Relaxed structures: CuAlO2

In CuAlO2, every Cu atom was replaced by Li, Ag or Au. Each began in the structure of CuAlO2, and the atoms and the lattice relaxed within its symmetry.

LiAlO2 (P3m1), relaxed in PBEsol (VASP):
{"group": "P3m1", "cell": {"a": 3.047, "c": 4.95}, "sites": [["Al", "1a", 0, 0, 0.0208], ["Li", "1b", "1/3", "2/3", 0.481], ["O", "1a", 0, 0, 0.3617], ["O", "1b", "1/3", "2/3", 0.8971]]}

AgAlO2 (P3m1), relaxed in PBEsol (VASP):
{"group": "P3m1", "cell": {"a": 3.04, "c": 6.146}, "sites": [["Ag", "1b", "1/3", "2/3", 0.5277], ["Al", "1a", 0, 0, 0.0203], ["O", "1a", 0, 0, 0.2933], ["O", "1b", "1/3", "2/3", 0.9192]]}
